Relaxed structures: BaCaCu2Si2

Films of BaCaCu2Si2 with (11-20) faces were cut to different thicknesses. Each has the bulk's composition, and bare surfaces. Indices refer to the conventional cell of the ordered crystal (P-3m1). The in-plane lattice was held at the bulk's, and all atoms relaxed.

BaCaCu2Si2 (P-3m1), relaxed in AM05 (SIESTA):
{"group": "P-3m1", "cell": {"a": 4.123, "c": 8.891}, "sites": [["Ba", "1a", 0, 0, 0], ["Ca", "1b", 0, 0, 0.5], ["Cu", "2d", "1/3", "2/3", 0.2789], ["Si", "2d", "1/3", "2/3", 0.7287]]}

The (11-20) surface of BaCaCu2Si2 (P-3m1), 4.1 Å film, relaxed in r2SCAN (VASP):
12
Lattice="9.2809 0 0 0 7.1051 0 0 0 15.0456" pbc="T T F"
Ba 0 3.553 6.211
Cu 6.923 0.898 6.582
Cu 2.358 6.207 6.582
Si 2.445 1.323 6.734
Ca 4.64 3.553 6.662
Si 6.836 5.783 6.734
Si 6.836 2.23 8.311
Si 2.445 4.875 8.311
Ca 4.64 0 8.384
Cu 2.358 2.655 8.463
Cu 6.923 4.45 8.463
Ba 0 0 8.835

The (11-20) surface of BaCaCu2Si2 (P-3m1), 4.1 Å film, relaxed in PBEsol (GPAW):
12
Lattice="9.0714 0 0 0 7.0862 0 0 0 15.0456" pbc="T T F"
Ba 0 3.543 6.267
Cu 6.713 0.957 6.614
Si 2.401 1.288 6.645
Ca 4.536 3.543 6.633
Si 6.67 5.799 6.645
Cu 2.359 6.129 6.614
Ca 4.536 0 8.413
Si 6.67 2.255 8.401
Cu 2.359 2.586 8.432
Cu 6.713 4.5 8.432
Si 2.401 4.831 8.401
Ba 0 0 8.779

The (11-20) surface of BaCaCu2Si2 (P-3m1), 4.1 Å film, relaxed in AM05 (SIESTA):
12
Lattice="8.8853 0 0 0 7.1425 0 0 0 15.0456" pbc="T T F"
Ba 0 3.571 6.284
Si 2.38 1.214 6.503
Si 6.506 5.929 6.503
Ca 4.443 3.571 6.575
Cu 6.498 1.052 6.706
Cu 2.388 6.09 6.706
Cu 2.388 2.519 8.34
Cu 6.498 4.624 8.34
Ca 4.443 0 8.47
Si 6.506 2.358 8.543
Si 2.38 4.785 8.543
Ba 0 0 8.761

The (11-20) surface of BaCaCu2Si2 (P-3m1), 6.1 Å film, relaxed in r2SCAN (VASP):
18
Lattice="9.2809 0 0 0 7.1051 0 0 0 17.0912" pbc="T T F"
Ba 0 3.553 6.286
Si 2.533 1.232 6.6
Si 6.748 5.873 6.6
Ca 4.64 3.553 6.712
Cu 6.757 1.02 6.799
Cu 2.524 6.085 6.799
Ba 0 0 8.546
Ca 4.64 0 8.546
Cu 2.481 2.356 8.546
Si 6.915 2.488 8.546
Si 2.366 4.617 8.546
Cu 6.8 4.749 8.546
Cu 6.757 1.02 10.292
Cu 2.524 6.085 10.292
Ca 4.64 3.553 10.379
Si 2.533 1.232 10.491
Si 6.748 5.873 10.491
Ba 0 3.553 10.806

The (11-20) surface of BaCaCu2Si2 (P-3m1), 6.1 Å film, relaxed in PBEsol (GPAW):
18
Lattice="9.0714 0 0 0 7.0862 0 0 0 17.0912" pbc="T T F"
Ba 0 3.543 6.3
Si 2.483 1.22 6.572
Si 6.588 5.866 6.572
Ca 4.536 3.543 6.705
Cu 6.592 1.039 6.78
Cu 2.479 6.047 6.78
Ba 0 0 8.546
Ca 4.536 0 8.546
Cu 2.436 2.321 8.546
Si 6.77 2.499 8.546
Si 2.301 4.588 8.546
Cu 6.636 4.765 8.546
Cu 6.592 1.039 10.311
Cu 2.479 6.047 10.311
Ca 4.536 3.543 10.386
Si 2.483 1.22 10.519
Si 6.588 5.866 10.519
Ba 0 3.543 10.791

The (11-20) surface of BaCaCu2Si2 (P-3m1), 6.1 Å film, relaxed in AM05 (SIESTA):
18
Lattice="8.8853 0 0 0 7.1425 0 0 0 17.0912" pbc="T T F"
Ba 0 3.571 6.29
Si 2.467 1.223 6.51
Si 6.418 5.919 6.51
Ca 4.443 3.571 6.688
Cu 6.423 1.052 6.781
Cu 2.463 6.09 6.781
Ba 0 0 8.546
Ca 4.443 0 8.546
Cu 2.385 2.312 8.546
Si 6.651 2.541 8.546
Si 2.234 4.602 8.546
Cu 6.5 4.831 8.546
Cu 6.423 1.052 10.31
Cu 2.463 6.09 10.31
Ca 4.443 3.571 10.403
Si 2.467 1.223 10.582
Si 6.418 5.919 10.582
Ba 0 3.571 10.801

The (11-20) surface of BaCaCu2Si2 (P-3m1), 8.2 Å film, relaxed in r2SCAN (VASP):
24
Lattice="9.2809 0 0 0 7.1051 0 0 0 19.1368" pbc="T T F"
Ba 0 3.553 6.219
Si 2.542 1.279 6.508
Si 6.739 5.826 6.508
Ca 4.64 3.553 6.682
Cu 6.666 0.981 6.778
Cu 2.615 6.124 6.778
Ba 0 0 8.428
Cu 2.494 2.332 8.549
Cu 6.787 4.773 8.549
Ca 4.64 0 8.611
Si 6.852 2.438 8.555
Si 2.429 4.667 8.555
Ca 4.64 3.553 10.526
Si 2.429 1.114 10.582
Cu 6.787 1.22 10.588
Cu 2.494 5.885 10.588
Si 6.852 5.991 10.582
Ba 0 3.553 10.708
Cu 2.615 2.571 12.359
Cu 6.666 4.534 12.359
Ca 4.64 0 12.455
Si 6.739 2.273 12.629
Si 2.542 4.832 12.629
Ba 0 0 12.918

The (11-20) surface of BaCaCu2Si2 (P-3m1), 8.2 Å film, relaxed in PBEsol (GPAW):
24
Lattice="9.0714 0 0 0 7.0862 0 0 0 19.1368" pbc="T T F"
Ba 0 3.543 6.285
Si 2.557 1.255 6.503
Si 6.515 5.831 6.503
Ca 4.536 3.543 6.677
Cu 6.419 1.007 6.763
Cu 2.652 6.079 6.763
Ba 0 0 8.391
Si 6.726 2.441 8.549
Si 2.346 4.645 8.549
Cu 2.437 2.31 8.558
Cu 6.634 4.777 8.558
Ca 4.536 0 8.666
Ca 4.536 3.543 10.471
Si 2.346 1.102 10.587
Cu 6.634 1.233 10.579
Cu 2.437 5.853 10.579
Si 6.726 5.984 10.587
Ba 0 3.543 10.746
Cu 2.652 2.536 12.374
Cu 6.419 4.55 12.374
Ca 4.536 0 12.459
Si 6.515 2.288 12.634
Si 2.557 4.798 12.634
Ba 0 0 12.852
